Relaxed structures: InAlP2

One point defect at a time was put into InAlP2: Al vacancy (site 1 of 2); Al-on-P antisite (next to 4 Al); In vacancy (site 1 of 2). The perfect cell has 32 atoms. Its lattice was held, and the atoms relaxed.

InAlP2 (P3m1), relaxed in PBE (VASP):
{"group": "P3m1", "cell": {"a": 4.041, "c": 13.309}, "sites": [["Al", "1a", 0, 0, 0.7425], ["Al", "1c", "2/3", "1/3", 0.5076], ["In", "1a", 0, 0, 0.2564], ["In", "1c", "2/3", "1/3", 0.9915], ["P", "1a", 0, 0, 0.0637], ["P", "1a", 0, 0, 0.5624], ["P", "1c", "2/3", "1/3", 0.3287], ["P", "1c", "2/3", "1/3", 0.7973]]}

A neutral Al vacancy (site 1 of 2) in InAlP2 (P3m1), 32-atom cell, spin-polarized, relaxed in PBE (VASP):
{"group": "P3m1", "cell": {"a": 8.081, "c": 13.309}, "sites": [["Al", "1c", "2/3", "1/3", 0.4921], ["Al", "3d", 0.1693, 0.3387, 0.4884], ["Al", "3d", 0.3349, 0.1674, 0.2596], ["In", "1b", "1/3", "2/3", 0.7457], ["In", "1c", "2/3", "1/3", 0.0087], ["In", "3d", 0.1654, 0.3308, 0.0129], ["In", "3d", 0.3323, 0.1662, 0.7426], ["P", "1b", "1/3", "2/3", 0.4317], ["P", "1b", "1/3", "2/3", 0.9389], ["P", "1c", "2/3", "1/3", 0.2026], ["P", "1c", "2/3", "1/3", 0.6712], ["P", "3d", 0.158, 0.316, 0.2034], ["P", "3d", 0.1676, 0.3352, 0.6695], ["P", "3d", 0.3328, 0.1664, 0.9353], ["P", "3d", 0.3338, 0.1669, 0.4388]]}

A neutral Al-on-P antisite (next to 4 Al) in InAlP2 (P3m1), 32-atom cell, relaxed in PBE (VASP):
{"group": "P3m1", "cell": {"a": 8.081, "c": 13.309}, "sites": [["Al", "1b", "1/3", "2/3", 0.2463], ["Al", "1b", "1/3", "2/3", 0.4345], ["Al", "1c", "2/3", "1/3", 0.4923], ["Al", "3d", 0.1567, 0.3134, 0.499], ["Al", "3d", 0.3305, 0.1652, 0.2552], ["In", "1b", "1/3", "2/3", 0.7416], ["In", "1c", "2/3", "1/3", 0.013], ["In", "3d", 0.1658, 0.3315, 0.0058], ["In", "3d", 0.3377, 0.1688, 0.7472], ["P", "1b", "1/3", "2/3", 0.9347], ["P", "1c", "2/3", "1/3", 0.2058], ["P", "1c", "2/3", "1/3", 0.6703], ["P", "3d", 0.1637, 0.3274, 0.6752], ["P", "3d", 0.1651, 0.3302, 0.1982], ["P", "3d", 0.3341, 0.1671, 0.4361], ["P", "3d", 0.3376, 0.1688, 0.9373]]}

A neutral In vacancy (site 1 of 2) in InAlP2 (P3m1), 32-atom cell, spin-polarized, relaxed in PBE (VASP):
{"group": "P3m1", "cell": {"a": 8.081, "c": 13.309}, "sites": [["Al", "1a", 0, 0, 0.4899], ["Al", "1c", "2/3", "1/3", 0.2546], ["Al", "3d", 0.1688, 0.3375, 0.2546], ["Al", "3d", 0.5001, 0.0001, 0.4923], ["In", "1c", "2/3", "1/3", 0.7434], ["In", "3d", 0.0087, 0.5044, 0.0021], ["In", "3d", 0.165, 0.3299, 0.7512], ["P", "1a", 0, 0, 0.2124], ["P", "1a", 0, 0, 0.669], ["P", "1c", "2/3", "1/3", 0.4363], ["P", "1c", "2/3", "1/3", 0.9356], ["P", "3d", 0.0032, 0.5016, 0.6724], ["P", "3d", 0.1467, 0.2935, 0.9425], ["P", "3d", 0.167, 0.3339, 0.4364], ["P", "3d", 0.5001, 0.0001, 0.1988]]}
